Triclinic TiBrCl2 from first principles

TiBrCl2 was derived from InCl3 (C2/m) by replacing 33.3% of the Cl by Br in an ordered pattern, then replacing In by Y, then replacing Y by Ti.

Method
The geometry is from r2SCAN+D3(BJ) (our DFT code, 500 eV cutoff). Values from the hybrid HSE06+D3(BJ) (our DFT code) follow a separate relaxation.

Computing times, on virtual CPUs of a shared AMD EPYC server
Method | k-points | One run
r2SCAN+D3(BJ) (our DFT code) | 6×6×6 | 2.2 min on 4 CPUs
r2SCAN+D3(BJ)-ATM (our DFT code) | 6×6×6 | 3.9 min on 2 CPUs
HSE06+D3(BJ) (our DFT code) | 3×3×3 | 3.8 min on 1 CPU
PBEsol+DMFT (w2dynamics) | 6×6×6 | not given
One run is the wall time to compute the 8-atom cell from scratch, at fixed geometry with those k-points, plus any analysis of its bands, orbitals and charges, which differs between methods. Semilocal runs correct the energies, forces and stresses of HSE06+D3(BJ) (our DFT code) for a coarse k-mesh, and a single run's time leaves them out. DMFT's k-points and times are for primitive cells, which can have fewer atoms, and one run covers its bands and all the iterations of its loop.

The formation energy's elemental references include the Br2 molecule. HSE06+D3(BJ) (our DFT code): In tests on layered crystals, this functional made a layer's own lattice about 1% too small, and put the layers about 3% too close. The HSE06+D3(BJ) k-mesh is coarse, which can put its gap about 0.05 eV off. Bulk TiBrCl2 was computed with parallel spins. At its relaxed geometry under rVV10, the lower of two antiparallel starts ends within 15 meV per magnetic atom, so the true order is left open.

Properties
Band gap (eV): r2SCAN+D3(BJ) gives 0.34, HSE06+D3(BJ) gives 2.33
Formation energy (eV/atom): r2SCAN+D3(BJ) gives −1.850, HSE06+D3(BJ) gives −1.835
Spin moment per atom (μB): r2SCAN+D3(BJ) gives 0.25, HSE06+D3(BJ) gives 0.25
Volume per atom (Å³): r2SCAN+D3(BJ) gives 24.94, HSE06+D3(BJ) gives 25.07

In r2SCAN+D3(BJ) the valence edge is mainly Ti d; the conduction edge is mainly Ti d. Local-orbital LDA in the program SIESTA disagrees on the volume per atom, giving 21.53 Å³. BEEF-vdW in the program VASP disagrees on the volume per atom, giving 27.01 Å³. Dynamical mean-field theory (PBEsol+DMFT in w2dynamics; U = 4.6 eV and J = 0.57 eV on Ti d; a static U of 3 eV on Br p and 4 eV on Cl p) describes the paramagnet at 600 K. Such results depend on U and J, and a gap is typically 0.6 eV off. The paramagnet is an insulator, whose states are 87% Ti d just below the gap and 90% just above. It has a gap of about 0.3 eV and unscreened d moments of up to 1.0 μB.

Stability
At 0 K, r2SCAN+D3(BJ) finds no imaginary vibration at the zone centre.

Structure
data_TiBrCl2
_symmetry_space_group_name_H-M 'P1'
_symmetry_Int_Tables_number 1
_cell_length_a 6.14
_cell_length_b 6.146
_cell_length_c 6.412
_cell_angle_alpha 71.33
_cell_angle_beta 79.77
_cell_angle_gamma 60.56
loop_
_atom_site_label
_atom_site_fract_x
_atom_site_fract_y
_atom_site_fract_z
Br1 0.9925 0.7568 0.2607
Cl1 0.0119 0.2191 0.7703
Br2 0.3486 0.5794 0.7528
Cl2 0.6448 0.4335 0.2116
Cl3 0.3416 0.0796 0.2329
Cl4 0.6586 0.9287 0.7691
Ti1 0.3278 0.8506 0.0007
Ti2 0.6742 0.1524 0.002